Mn4AuC2As (P-6m2)

The starting structure is a calculated one from the Open Quantum Materials Database.

The DFT code relaxed the cell in r2SCAN, with the DFT code's soft PAW datasets, plane waves to 500 eV, Gaussian smearing of 0.1 eV. A copy was also relaxed with the hybrid HSE06 and PBEsol.

Computing times, on virtual CPUs of a shared AMD EPYC server
Method | k-points | One run
r2SCAN | 13×13×3 | 1.9 min on 1 CPU
PBEsol | 13×13×3 | 63 s on 1 CPU
r2SCAN+rVV10 | 13×13×3 | 92 s on 1 CPU
HSE06 | 11×11×3 | 71 s on 12 CPUs
HISS | 11×11×3 | 2.7 min on 12 CPUs
PBEsol+DMFT (w2dynamics) | 20×20×4 | not given
One run is the wall time to compute the 8-atom cell from scratch, at fixed geometry with those k-points, plus any analysis of its bands, orbitals and charges, which differs between methods. DMFT's k-points and times are for primitive cells, which can have fewer atoms, and one run covers its bands and all the iterations of its loop.

r2SCAN tends to overstate a metal's moments. The formation energy's elemental references include diamond-cubic C and antiferromagnetic fcc Mn. HSE06 tends to make a metal's bands too wide and its moments too large, so a GGA is often nearer to measurement. Bulk Mn4AuC2As was computed with parallel spins. At its relaxed geometry under PBEsol, the lower of two antiparallel starts ends within 15 meV per magnetic atom, so the true order is left open. That test may not hold for r2SCAN, which finds much larger moments.

data_Mn4AuC2As
_symmetry_space_group_name_H-M 'P-6m2'
_symmetry_Int_Tables_number 187
_cell_length_a 2.99
_cell_length_b 2.99
_cell_length_c 12.195
_cell_angle_alpha 90
_cell_angle_beta 90
_cell_angle_gamma 120
loop_
_atom_site_label
_atom_site_fract_x
_atom_site_fract_y
_atom_site_fract_z
C1 0.3333 0.6667 0.261
Mn1 0.6667 0.3333 0.3494
Mn2 0 0 0.1789
As1 0 0 0.5
Au1 0.6667 0.3333 0

Property | r2SCAN | HSE06 | PBEsol
Formation energy (eV/atom) | −0.107 | n/a | −0.097
Spin moment per atom (μB) | 1.26 | 1.78 | 1.01
Volume per atom (Å³) | 11.80 | n/a | 11.19
Bulk modulus (GPa) | 139 | n/a | 204

It has no band gap in r2SCAN, and the states at the Fermi level are mainly Mn d. It has none in HSE06 or HISS either. Dynamical mean-field theory (PBEsol+DMFT in w2dynamics; U = 6 eV and J = 0.76 eV on Mn d; a static U of 2 eV on As p) describes the paramagnet at 600 K. Such results depend on U and J, and some true Mott insulators stay metals. The paramagnet is a bad metal, in which d electrons of Mn scatter too strongly to form quasiparticles, so it has no mass enhancement. It has unscreened d moments of up to 2.5 μB.

At 0 K, PBEsol finds no imaginary vibration at the zone centre.